Pb4Cd2S3Se3 (C2/m)

The starting structure is that of Pb2SSe (R-3m), with 1/3 of the Pb replaced by Cd in one ordered arrangement.

Structure relaxed by r2SCAN in our DFT code. Also run on that structure: the hybrid HSE06 (our DFT code) and r2SCAN+rVV10+SOC (our DFT code). Relaxed separately: PBEsol (our DFT code).

Computing times, on virtual CPUs of a shared AMD EPYC server
Method | k-points | One run
r2SCAN (our DFT code) | 4×4×4 | 1.7 min on 1 CPU
r2SCAN (VASP) | 4×4×4 | not given
PBEsol (our DFT code) | 4×4×4 | 58 s on 1 CPU
MS1 (VASP) | 4×4×4 | not given
r2SCAN+rVV10+SOC (our DFT code) | 4×4×4 | 75 s on 4 CPUs
HSE06 (our DFT code) | 2×2×2 | 72 s on 1 CPU
HISS+SOC (our DFT code) | 2×2×2 | 2.7 min on 4 CPUs
One run is the wall time to compute the 12-atom cell from scratch, at fixed geometry with those k-points, plus any analysis of its bands, orbitals and charges, which differs between methods. Semilocal runs correct the energies, forces and stresses of HSE06 (our DFT code) and HISS+SOC (our DFT code) for a coarse k-mesh, and a single run's time leaves them out.

The formation energy's elemental references include the S8 molecule. The HSE06 k-mesh is coarse, which can put its gap about 0.1 eV off.

Property | Method and value
Band gap (eV) | r2SCAN gives 0.72, HSE06 gives 0.96, PBEsol gives 0.25, r2SCAN+rVV10+SOC gives 0.56
Formation energy (eV/atom) | r2SCAN gives −0.670, PBEsol gives −0.520
Volume per atom (Å³) | r2SCAN gives 25.90, PBEsol gives 25.01
Bulk modulus (GPa) | PBEsol gives 61
Harmonic-mean electron mass (m_e) | r2SCAN+rVV10+SOC gives 0.202
Harmonic-mean hole mass (m_e) | r2SCAN gives 0.27, HSE06 gives 0.26, r2SCAN+rVV10+SOC gives 0.24

In r2SCAN the gap is indirect; the valence edge is mainly Se p, S p and Pb s; the conduction edge is mainly Pb p and Cd s.

At 0 K, PBEsol finds it unstable, with imaginary vibration at the zone centre (down to 35i cm⁻¹).

Monoclinic, C2/m (No. 12), with a = 7.285 Å, b = 12.537 Å, c = 7.285 Å, β = 110.9°
S 4h (0, 0.3531, 1/2), 2c (0, 0, 1/2)
Se 4g (0, 0.1503, 0), 2b (0, 1/2, 0)
Cd 4i (0.255, 0, 0.263)
Pb 8j (0.252, 0.3335, 0.258)

Cd has 3 S at 2.71 to 2.96 and 3 Se at 2.85 to 3.04 Å; Pb has 3 S at 2.91 to 3.09 and 3 Se at 2.97 to 3.12 Å.